Relaxed structures: NbMoRu2

Biaxial strain was applied to NbMoRu2 in the (100) plane. Positive strain is tensile. The atoms and the rest of the lattice relaxed, so that the only stress is the imposed one.

NbMoRu2 (P4/mmm), relaxed in MS2 (VASP):
{"group": "P4/mmm", "cell": {"a": 2.864, "c": 7.368}, "sites": [["Mo", "1a", 0, 0, 0], ["Nb", "1b", 0, 0, 0.5], ["Ru", "2h", 0.5, 0.5, 0.2345]]}

NbMoRu2 (P4/mmm), -0.75% biaxial strain in the (100) plane, relaxed in PBEsol (VASP):
{"group": "Pmmm", "cell": {"a": 2.822, "b": 2.862, "c": 7.323}, "sites": [["Mo", "1a", 0, 0, 0], ["Nb", "1c", 0, 0, 0.5], ["Ru", "2t", 0.5, 0.5, 0.2377]]}

NbMoRu2 (P4/mmm), -0.75% biaxial strain in the (100) plane, relaxed in MS2 (VASP):
{"group": "Pmmm", "cell": {"a": 2.842, "b": 2.882, "c": 7.314}, "sites": [["Mo", "1a", 0, 0, 0], ["Nb", "1c", 0, 0, 0.5], ["Ru", "2t", 0.5, 0.5, 0.2347]]}

NbMoRu2 (P4/mmm), +0.75% biaxial strain in the (100) plane, relaxed in PBEsol (VASP):
{"group": "Pmmm", "cell": {"a": 2.824, "b": 2.864, "c": 7.434}, "sites": [["Mo", "1a", 0, 0, 0], ["Nb", "1c", 0, 0, 0.5], ["Ru", "2t", 0.5, 0.5, 0.2373]]}

NbMoRu2 (P4/mmm), +0.75% biaxial strain in the (100) plane, relaxed in MS2 (VASP):
{"group": "Pmmm", "cell": {"a": 2.847, "b": 2.885, "c": 7.424}, "sites": [["Mo", "1a", 0, 0, 0], ["Nb", "1c", 0, 0, 0.5], ["Ru", "2t", 0.5, 0.5, 0.234]]}

NbMoRu2 (P4/mmm), +1.5% biaxial strain in the (100) plane, relaxed in PBEsol (VASP):
{"group": "Pmmm", "cell": {"a": 2.804, "b": 2.886, "c": 7.49}, "sites": [["Mo", "1a", 0, 0, 0], ["Nb", "1c", 0, 0, 0.5], ["Ru", "2t", 0.5, 0.5, 0.2373]]}

NbMoRu2 (P4/mmm), +1.5% biaxial strain in the (100) plane, relaxed in MS2 (VASP):
{"group": "Pmmm", "cell": {"a": 2.829, "b": 2.906, "c": 7.48}, "sites": [["Mo", "1a", 0, 0, 0], ["Nb", "1c", 0, 0, 0.5], ["Ru", "2t", 0.5, 0.5, 0.2334]]}

NbMoRu2 (P4/mmm), +1.5% biaxial strain in the (100) plane, other dimensions held, relaxed in PBEsol (VASP):
{"group": "Pmmm", "cell": {"a": 2.843, "b": 2.886, "c": 7.49}, "sites": [["Mo", "1a", 0, 0, 0], ["Nb", "1c", 0, 0, 0.5], ["Ru", "2t", 0.5, 0.5, 0.2363]]}

NbMoRu2 (P4/mmm), +1.5% biaxial strain in the (100) plane, other dimensions held, relaxed in MS2 (VASP):
{"group": "Pmmm", "cell": {"a": 2.863, "b": 2.906, "c": 7.48}, "sites": [["Mo", "1a", 0, 0, 0], ["Nb", "1c", 0, 0, 0.5], ["Ru", "2t", 0.5, 0.5, 0.2329]]}
